Relaxed structures: Co6TiSiGe5

A uniaxial stress strained Co6TiSiGe5 along [0001]. Positive strain is tensile. The atoms and the rest of the lattice relaxed, so that the only stress is the imposed one.

Co6TiSiGe5 (P6mm), -0.75% uniaxial strain along [0001], spin-polarized, relaxed in PBEsol (VASP):
{"group": "P6mm", "cell": {"a": 4.935, "c": 7.561}, "sites": [["Co", "3c", 0, 0.5, 0.2507], ["Co", "3c", 0, 0.5, 0.752], ["Ge", "1a", 0, 0, 0.6605], ["Ge", "2b", "1/3", "2/3", 0.001], ["Ge", "2b", "1/3", "2/3", 0.5007], ["Si", "1a", 0, 0, 0.3295], ["Ti", "1a", 0, 0, 0.9984]]}

Co6TiSiGe5 (P6mm), +0.75% uniaxial strain along [0001], spin-polarized, relaxed in PBEsol (VASP):
{"group": "P6mm", "cell": {"a": 4.914, "c": 7.675}, "sites": [["Co", "3c", 0, 0.5, 0.2508], ["Co", "3c", 0, 0.5, 0.7521], ["Ge", "1a", 0, 0, 0.6609], ["Ge", "2b", "1/3", "2/3", 0.001], ["Ge", "2b", "1/3", "2/3", 0.5006], ["Si", "1a", 0, 0, 0.329], ["Ti", "1a", 0, 0, 0.9985]]}

Co6TiSiGe5 (P6mm), +1.5% uniaxial strain along [0001], spin-polarized, relaxed in PBEsol (VASP):
{"group": "P6mm", "cell": {"a": 4.904, "c": 7.732}, "sites": [["Co", "3c", 0, 0.5, 0.2508], ["Co", "3c", 0, 0.5, 0.7521], ["Ge", "1a", 0, 0, 0.6612], ["Ge", "2b", "1/3", "2/3", 0.001], ["Ge", "2b", "1/3", "2/3", 0.5005], ["Si", "1a", 0, 0, 0.3287], ["Ti", "1a", 0, 0, 0.9986]]}

Co6TiSiGe5 (P6mm), +1.5% uniaxial strain along [0001], other dimensions held, spin-polarized, relaxed in PBEsol (VASP):
{"group": "P6mm", "cell": {"a": 4.924, "c": 7.732}, "sites": [["Co", "3c", 0, 0.5, 0.2508], ["Co", "3c", 0, 0.5, 0.752], ["Ge", "1a", 0, 0, 0.6612], ["Ge", "2b", "1/3", "2/3", 0.001], ["Ge", "2b", "1/3", "2/3", 0.5005], ["Si", "1a", 0, 0, 0.3287], ["Ti", "1a", 0, 0, 0.9986]]}
